Relaxed structures: KTlS

In KTlS, every Tl atom was replaced by Na or In. Each began in the structure of KTlS, and the atoms and the lattice relaxed within its symmetry.

KTlS (P21/m), relaxed in PBEsol+D3(BJ) (GPAW):
{"group": "P2_1/m", "cell": {"a": 5.837, "b": 4.334, "c": 7.294, "beta": 113.41}, "sites": [["K", "2e", 0.2179, 0.75, 0.4148], ["S", "2e", 0.3591, 0.25, 0.7379], ["Tl", "2e", 0.2058, 0.75, 0.928]]}

KTlS (P21/m), relaxed in r2SCAN+rVV10+SOC (our DFT code):
{"group": "P2_1/m", "cell": {"a": 6.084, "b": 4.449, "c": 7.404, "beta": 114.11}, "sites": [["K", "2e", 0.1952, 0.75, 0.4086], ["S", "2e", 0.3742, 0.25, 0.7353], ["Tl", "2e", 0.2933, 0.25, 0.0752]]}

KTlS (P21/m), relaxed in mBEEF (VASP):
{"group": "P2_1/m", "cell": {"a": 6.187, "b": 4.602, "c": 7.564, "beta": 113.76}, "sites": [["K", "2e", 0.216, 0.75, 0.4146], ["S", "2e", 0.3575, 0.25, 0.7327], ["Tl", "2e", 0.2285, 0.75, 0.928]]}

KTlS (P21/m), relaxed in revPBE0 (our DFT code):
{"group": "P2_1/m", "cell": {"a": 6.273, "b": 4.658, "c": 7.669, "beta": 114.08}, "sites": [["K", "2e", 0.2181, 0.75, 0.4189], ["S", "2e", 0.3591, 0.25, 0.7345], ["Tl", "2e", 0.2336, 0.75, 0.9281]]}

KTlS (P21/m), relaxed in LDA (CP2K):
{"group": "P2_1/m", "cell": {"a": 5.925, "b": 4.392, "c": 7.29, "beta": 113.71}, "sites": [["K", "2e", 0.2167, 0.75, 0.4116], ["S", "2e", 0.3552, 0.25, 0.7329], ["Tl", "2e", 0.2127, 0.75, 0.9265]]}

KNaS (P4/nmm), relaxed in HSE06 (our DFT code):
{"group": "P4/nmm", "origin": 2, "cell": {"a": 4.922, "c": 6.978}, "sites": [["K", "2b", 0.25, 0.75, 0.5], ["Na", "2a", 0.25, 0.75, 0], ["S", "2c", 0.25, 0.25, 0.7817]]}

KNaS (P4/nmm), relaxed in PBEsol (our DFT code):
{"group": "P4/nmm", "origin": 2, "cell": {"a": 4.884, "c": 6.926}, "sites": [["K", "2b", 0.25, 0.75, 0.5], ["Na", "2a", 0.25, 0.75, 0], ["S", "2c", 0.25, 0.25, 0.78]]}

KNaS (P4/nmm), relaxed in r2SCAN (our DFT code):
{"group": "P4/nmm", "origin": 2, "cell": {"a": 4.904, "c": 6.975}, "sites": [["K", "2b", 0.25, 0.75, 0.5], ["Na", "2a", 0.25, 0.75, 0], ["S", "2c", 0.25, 0.25, 0.7826]]}

KNaS (P4/nmm), relaxed in mBEEF (VASP):
{"group": "P4/nmm", "origin": 2, "cell": {"a": 4.908, "c": 6.95}, "sites": [["K", "2b", 0.25, 0.75, 0.5], ["Na", "2a", 0.25, 0.75, 0], ["S", "2c", 0.25, 0.25, 0.7857]]}

KNaS (P4/nmm), relaxed in revPBE0 (our DFT code):
{"group": "P4/nmm", "origin": 2, "cell": {"a": 4.981, "c": 7.054}, "sites": [["K", "2b", 0.25, 0.75, 0.5], ["Na", "2a", 0.25, 0.75, 0], ["S", "2c", 0.25, 0.25, 0.7812]]}

KNaS (P4/nmm), relaxed in LDA (CP2K):
{"group": "P4/nmm", "origin": 2, "cell": {"a": 4.804, "c": 6.804}, "sites": [["K", "2b", 0.25, 0.75, 0.5], ["Na", "2a", 0.25, 0.75, 0], ["S", "2c", 0.25, 0.25, 0.7796]]}

KInS (P21/m), relaxed in PBEsol (our DFT code):
{"group": "P2_1/m", "cell": {"a": 5.812, "b": 4.386, "c": 7.353, "beta": 113.06}, "sites": [["In", "2e", 0.2759, 0.25, 0.0715], ["K", "2e", 0.2035, 0.75, 0.4213], ["S", "2e", 0.3847, 0.25, 0.7572]]}

KInS (P21/m), relaxed in PBEsol+D3(BJ) (GPAW) (doubtful: it relaxed to a cell whose proportions differ from the given one's by over 8%):
{"group": "P2_1/m", "cell": {"a": 5.499, "b": 4.277, "c": 7.199, "beta": 111.88}, "sites": [["In", "2e", 0.25, 0.25, 0.0696], ["K", "2e", 0.2076, 0.75, 0.4331], ["S", "2e", 0.3911, 0.25, 0.765]]}

KInS (P21/m), relaxed in r2SCAN+rVV10+SOC (our DFT code):
{"group": "P2_1/m", "cell": {"a": 5.797, "b": 4.406, "c": 7.335, "beta": 112.5}, "sites": [["In", "2e", 0.2729, 0.25, 0.0733], ["K", "2e", 0.205, 0.75, 0.4249], ["S", "2e", 0.3839, 0.25, 0.7603]]}

KInS (P21/m), relaxed in mBEEF (VASP):
{"group": "P2_1/m", "cell": {"a": 6.427, "b": 4.406, "c": 7.479, "beta": 115.39}, "sites": [["In", "2e", 0.3166, 0.25, 0.0807], ["K", "2e", 0.1904, 0.75, 0.3989], ["S", "2e", 0.3698, 0.25, 0.7483]]}

KInS (P21/m), relaxed in LDA (CP2K) (doubtful: it relaxed to a cell whose proportions differ from the given one's by over 8%):
{"group": "P2_1/m", "cell": {"a": 5.621, "b": 4.325, "c": 7.195, "beta": 112.42}, "sites": [["In", "2e", 0.2627, 0.25, 0.0718], ["K", "2e", 0.2039, 0.75, 0.4261], ["S", "2e", 0.3885, 0.25, 0.7592]]}
